Relaxed structures: Sc6PAs5

In Sc6PAs5, every As atom was replaced by Sb or Bi. Each began in the structure of Sc6PAs5, and the atoms and the lattice relaxed within its symmetry.

Sc6PAs5 (C2/m), relaxed in PBEsol (VASP):
{"group": "C2/m", "cell": {"a": 6.601, "b": 11.435, "c": 6.6, "beta": 109.51}, "sites": [["As", "2a", 0, 0, 0], ["As", "4g", 0, 0.3317, 0], ["As", "4h", 0, 0.1664, 0.5], ["P", "2d", 0, 0.5, 0.5], ["Sc", "4i", 0.2453, 0.5, 0.252], ["Sc", "8j", 0.2462, 0.336, 0.7467]]}

Sc6PSb5 (C2/m), relaxed in PBEsol (VASP):
{"group": "C2/m", "cell": {"a": 7.02, "b": 12.101, "c": 6.997, "beta": 109.46}, "sites": [["P", "2d", 0, 0.5, 0.5], ["Sb", "2a", 0, 0, 0], ["Sb", "4g", 0, 0.3247, 0], ["Sb", "4h", 0, 0.1644, 0.5], ["Sc", "4i", 0.2305, 0.5, 0.254], ["Sc", "8j", 0.2345, 0.3431, 0.7353]]}

Sc6PBi5 (C2/m), relaxed in PBEsol (VASP):
{"group": "C2/m", "cell": {"a": 7.165, "b": 12.329, "c": 7.126, "beta": 109.46}, "sites": [["Bi", "2a", 0, 0, 0], ["Bi", "4g", 0, 0.3222, 0], ["Bi", "4h", 0, 0.1636, 0.5], ["P", "2d", 0, 0.5, 0.5], ["Sc", "4i", 0.2245, 0.5, 0.2547], ["Sc", "8j", 0.2301, 0.3458, 0.731]]}

Sc6PSb5 (C2/m), held on the lattice of Sc6PAs5, relaxed in r2SCAN (VASP):
{"group": "C2/m", "cell": {"a": 6.682, "b": 11.577, "c": 6.68, "beta": 109.49}, "sites": [["P", "2d", 0, 0.5, 0.5], ["Sb", "2a", 0, 0, 0], ["Sb", "4g", 0, 0.3235, 0], ["Sb", "4h", 0, 0.1637, 0.5], ["Sc", "4i", 0.2305, 0.5, 0.2515], ["Sc", "8j", 0.2347, 0.3424, 0.7352]]}

Sc6PSb5 (C2/m), held on the lattice of Sc6PAs5, relaxed in PBEsol (VASP):
{"group": "C2/m", "cell": {"a": 6.601, "b": 11.435, "c": 6.6, "beta": 109.51}, "sites": [["P", "2d", 0, 0.5, 0.5], ["Sb", "2a", 0, 0, 0], ["Sb", "4g", 0, 0.3218, 0], ["Sb", "4h", 0, 0.1628, 0.5], ["Sc", "4i", 0.2283, 0.5, 0.25], ["Sc", "8j", 0.2335, 0.3427, 0.7338]]}
